Relaxed structures: Rb2AuCl

In Rb2AuCl, every Cl atom was replaced by F, Br or I. Each began in the structure of Rb2AuCl, and the atoms and the lattice relaxed within its symmetry.

Rb2AuCl (Cmcm), relaxed in r2SCAN+SOC (our DFT code):
{"group": "Cmcm", "cell": {"a": 4.76, "b": 26.032, "c": 4.726}, "sites": [["Au", "4c", 0, 0.4684, 0.25], ["Cl", "4c", 0, 0.1902, 0.25], ["Rb", "4c", 0, 0.0664, 0.25], ["Rb", "4c", 0, 0.3161, 0.25]]}

Rb2AuCl (Cmcm), relaxed in CAM-B3LYP (our DFT code):
{"group": "Cmcm", "cell": {"a": 4.743, "b": 26.335, "c": 4.931}, "sites": [["Au", "4c", 0, 0.4587, 0.75], ["Cl", "4c", 0, 0.1893, 0.75], ["Rb", "4c", 0, 0.0657, 0.75], ["Rb", "4c", 0, 0.3142, 0.75]]}

Rb2AuCl (Cmcm), relaxed in WC (SIESTA):
{"group": "Cmcm", "cell": {"a": 4.664, "b": 25.722, "c": 4.714}, "sites": [["Au", "4c", 0, 0.4671, 0.75], ["Cl", "4c", 0, 0.1902, 0.75], ["Rb", "4c", 0, 0.0669, 0.75], ["Rb", "4c", 0, 0.3166, 0.75]]}

Rb2AuF (Cmcm), unstable to distortion according to a learned potential, relaxed in PBEsol (our DFT code):
{"group": "Cmcm", "cell": {"a": 4.426, "b": 23.626, "c": 4.486}, "sites": [["Au", "4c", 0, 0.4642, 0.75], ["F", "4c", 0, 0.1954, 0.75], ["Rb", "4c", 0, 0.0802, 0.75], ["Rb", "4c", 0, 0.3073, 0.75]]}

Rb2AuF (Cmcm), unstable to distortion according to a learned potential, relaxed in r2SCAN (our DFT code):
{"group": "Cmcm", "cell": {"a": 4.458, "b": 23.919, "c": 4.524}, "sites": [["Au", "4c", 0, 0.4629, 0.75], ["F", "4c", 0, 0.1953, 0.75], ["Rb", "4c", 0, 0.0806, 0.75], ["Rb", "4c", 0, 0.307, 0.75]]}

Rb2AuF (Cmcm), unstable to distortion according to a learned potential, relaxed in r2SCAN+SOC (our DFT code):
{"group": "Cmcm", "cell": {"a": 4.463, "b": 23.934, "c": 4.501}, "sites": [["Au", "4c", 0, 0.4646, 0.75], ["F", "4c", 0, 0.1955, 0.75], ["Rb", "4c", 0, 0.0809, 0.75], ["Rb", "4c", 0, 0.3072, 0.75]]}

Rb2AuF (Cmcm), unstable to distortion according to a learned potential, relaxed in CAM-B3LYP (our DFT code):
{"group": "Cmcm", "cell": {"a": 4.579, "b": 24.006, "c": 4.631}, "sites": [["Au", "4c", 0, 0.459, 0.75], ["F", "4c", 0, 0.1952, 0.75], ["Rb", "4c", 0, 0.0807, 0.75], ["Rb", "4c", 0, 0.3059, 0.75]]}

Rb2AuF (Cmcm), unstable to distortion according to a learned potential, relaxed in WC (SIESTA):
{"group": "Cmcm", "cell": {"a": 4.372, "b": 23.776, "c": 4.481}, "sites": [["Au", "4c", 0, 0.4634, 0.75], ["F", "4c", 0, 0.1957, 0.75], ["Rb", "4c", 0, 0.0811, 0.75], ["Rb", "4c", 0, 0.3072, 0.75]]}

Rb2AuBr (Cmcm), relaxed in PBEsol (our DFT code):
{"group": "Cmcm", "cell": {"a": 4.814, "b": 26.252, "c": 4.8}, "sites": [["Au", "4c", 0, 0.4702, 0.25], ["Br", "4c", 0, 0.1894, 0.25], ["Rb", "4c", 0, 0.0629, 0.25], ["Rb", "4c", 0, 0.3195, 0.25]]}

Rb2AuBr (Cmcm), relaxed in r2SCAN (our DFT code):
{"group": "Cmcm", "cell": {"a": 4.849, "b": 26.502, "c": 4.882}, "sites": [["Au", "4c", 0, 0.4672, 0.75], ["Br", "4c", 0, 0.1889, 0.75], ["Rb", "4c", 0, 0.0621, 0.75], ["Rb", "4c", 0, 0.3194, 0.75]]}

Rb2AuBr (Cmcm), relaxed in r2SCAN+SOC (our DFT code):
{"group": "Cmcm", "cell": {"a": 4.887, "b": 26.541, "c": 4.835}, "sites": [["Au", "4c", 0, 0.47, 0.25], ["Br", "4c", 0, 0.1893, 0.25], ["Rb", "4c", 0, 0.0627, 0.25], ["Rb", "4c", 0, 0.3196, 0.25]]}

Rb2AuBr (Cmcm), relaxed in CAM-B3LYP (our DFT code):
{"group": "Cmcm", "cell": {"a": 4.799, "b": 26.98, "c": 5.124}, "sites": [["Au", "4c", 0, 0.4563, 0.75], ["Br", "4c", 0, 0.1876, 0.75], ["Rb", "4c", 0, 0.0613, 0.75], ["Rb", "4c", 0, 0.3165, 0.75]]}

Rb2AuBr (Cmcm), relaxed in WC (SIESTA):
{"group": "Cmcm", "cell": {"a": 4.776, "b": 26.212, "c": 4.82}, "sites": [["Au", "4c", 0, 0.4689, 0.75], ["Br", "4c", 0, 0.1899, 0.75], ["Rb", "4c", 0, 0.0636, 0.75], ["Rb", "4c", 0, 0.3204, 0.75]]}

Rb2AuI (Cmcm), relaxed in PBEsol (our DFT code):
{"group": "Cmcm", "cell": {"a": 5.009, "b": 26.856, "c": 4.974}, "sites": [["Au", "4c", 0, 0.4732, 0.25], ["I", "4c", 0, 0.1897, 0.25], ["Rb", "4c", 0, 0.0586, 0.25], ["Rb", "4c", 0, 0.3265, 0.25]]}

Rb2AuI (Cmcm), relaxed in r2SCAN (our DFT code):
{"group": "Cmcm", "cell": {"a": 5.026, "b": 27.181, "c": 5.096}, "sites": [["Au", "4c", 0, 0.4691, 0.75], ["I", "4c", 0, 0.1885, 0.75], ["Rb", "4c", 0, 0.0572, 0.75], ["Rb", "4c", 0, 0.326, 0.75]]}

Rb2AuI (Cmcm), relaxed in r2SCAN+SOC (our DFT code):
{"group": "Cmcm", "cell": {"a": 5.091, "b": 27.206, "c": 5.022}, "sites": [["Au", "4c", 0, 0.4727, 0.25], ["I", "4c", 0, 0.1891, 0.25], ["Rb", "4c", 0, 0.058, 0.25], ["Rb", "4c", 0, 0.3264, 0.25]]}

Rb2AuI (Cmcm), relaxed in CAM-B3LYP (our DFT code):
{"group": "Cmcm", "cell": {"a": 4.894, "b": 27.934, "c": 5.45}, "sites": [["Au", "4c", 0, 0.4535, 0.75], ["I", "4c", 0, 0.1857, 0.75], ["Rb", "4c", 0, 0.0558, 0.75], ["Rb", "4c", 0, 0.3203, 0.75]]}

Rb2AuI (Cmcm), relaxed in WC (SIESTA):
{"group": "Cmcm", "cell": {"a": 4.947, "b": 26.78, "c": 4.986}, "sites": [["Au", "4c", 0, 0.4719, 0.75], ["I", "4c", 0, 0.1914, 0.75], ["Rb", "4c", 0, 0.06, 0.75], ["Rb", "4c", 0, 0.3283, 0.75]]}

Rb2AuBr (Cmcm), held on the lattice of Rb2AuCl, relaxed in HSE06 (our DFT code):
{"group": "Cmcm", "cell": {"a": 4.785, "b": 26.327, "c": 4.83}, "sites": [["Au", "4c", 0, 0.4658, 0.75], ["Br", "4c", 0, 0.1896, 0.75], ["Rb", "4c", 0, 0.0635, 0.75], ["Rb", "4c", 0, 0.3193, 0.75]]}

Rb2AuBr (Cmcm), held on the lattice of Rb2AuCl, relaxed in PBEsol (our DFT code):
{"group": "Cmcm", "cell": {"a": 4.692, "b": 25.747, "c": 4.692}, "sites": [["Au", "4c", 0, 0.4683, 0.25], ["Br", "4c", 0, 0.1908, 0.25], ["Rb", "4c", 0, 0.064, 0.25], ["Rb", "4c", 0, 0.321, 0.25]]}

Rb2AuBr (Cmcm), held on the lattice of Rb2AuCl, relaxed in r2SCAN (our DFT code):
{"group": "Cmcm", "cell": {"a": 4.735, "b": 25.994, "c": 4.761}, "sites": [["Au", "4c", 0, 0.466, 0.75], ["Br", "4c", 0, 0.1903, 0.75], ["Rb", "4c", 0, 0.0633, 0.75], ["Rb", "4c", 0, 0.3207, 0.75]]}

Rb2AuBr (Cmcm), held on the lattice of Rb2AuCl, relaxed in r2SCAN+SOC (our DFT code):
{"group": "Cmcm", "cell": {"a": 4.761, "b": 26.032, "c": 4.725}, "sites": [["Au", "4c", 0, 0.4682, 0.25], ["Br", "4c", 0, 0.1907, 0.25], ["Rb", "4c", 0, 0.0639, 0.25], ["Rb", "4c", 0, 0.3211, 0.25]]}

Rb2AuBr (Cmcm), held on the lattice of Rb2AuCl, relaxed in CAM-B3LYP (our DFT code):
{"group": "Cmcm", "cell": {"a": 4.741, "b": 26.333, "c": 4.929}, "sites": [["Au", "4c", 0, 0.4595, 0.75], ["Br", "4c", 0, 0.1887, 0.75], ["Rb", "4c", 0, 0.0624, 0.75], ["Rb", "4c", 0, 0.3182, 0.75]]}

Rb2AuBr (Cmcm), held on the lattice of Rb2AuCl, relaxed in WC (SIESTA):
{"group": "Cmcm", "cell": {"a": 4.664, "b": 25.725, "c": 4.713}, "sites": [["Au", "4c", 0, 0.4672, 0.75], ["Br", "4c", 0, 0.1915, 0.75], ["Rb", "4c", 0, 0.0649, 0.75], ["Rb", "4c", 0, 0.3216, 0.75]]}
